Crystal record: TiMoSi2 (Pmn21)

The starting structure is that of TiSi (Pnma), with 1/2 of the Ti replaced by Mo in one ordered arrangement.

Method
PBE: plane-wave DFT (Quantum ESPRESSO), gave the structure
PET-MAD-S 1.6: machine-learned potential, relaxed for itself

Computing times, on virtual CPUs of a shared server
Method | k-points | One run
PBE (Quantum ESPRESSO) | 9×6×7 | 93 s on 8 CPUs
PET-MAD-S 1.6 | n/a | under 1 s on 1 CPU
One run is the wall time to compute the 8-atom cell from scratch, at fixed geometry with those k-points, plus any analysis of its bands, orbitals and charges, which differs between methods.

The density of states is a broadened average over interpolated bands, and can be 20% or more from the value at the Fermi level itself.

Structure
The crystal is orthorhombic (Pmn21). Its primitive cell in extended XYZ format, in Å:
8
Lattice="3.9636 0 0 0 6.0642 0 0 0 4.8537" pbc="T T T"
Si 0 1.331 4.131
Si 1.982 1.855 0.72
Si 1.982 4.734 1.704
Si 0 4.209 3.147
Ti 0 0.43 1.738
Ti 1.982 5.634 4.165
Mo 1.982 2.593 3.118
Mo 0 3.471 0.691

Stability
At 0 K, PET-MAD-S 1.6 finds it unstable, with imaginary vibration in a supercell of 64 atoms (down to 65i cm⁻¹).

Properties
Formation energy (eV/atom): PBE gives −0.518, PET-MAD-S 1.6 gives −0.536
Volume per atom (Å³): PBE gives 14.58, PET-MAD-S 1.6 gives 14.30
Bulk modulus (GPa): PET-MAD-S 1.6 gives 175
Density of states at E_F (states/eV per atom): PBE gives 0.51

It has no band gap in PBE, and the states at the Fermi level are mainly Mo d and Ti d.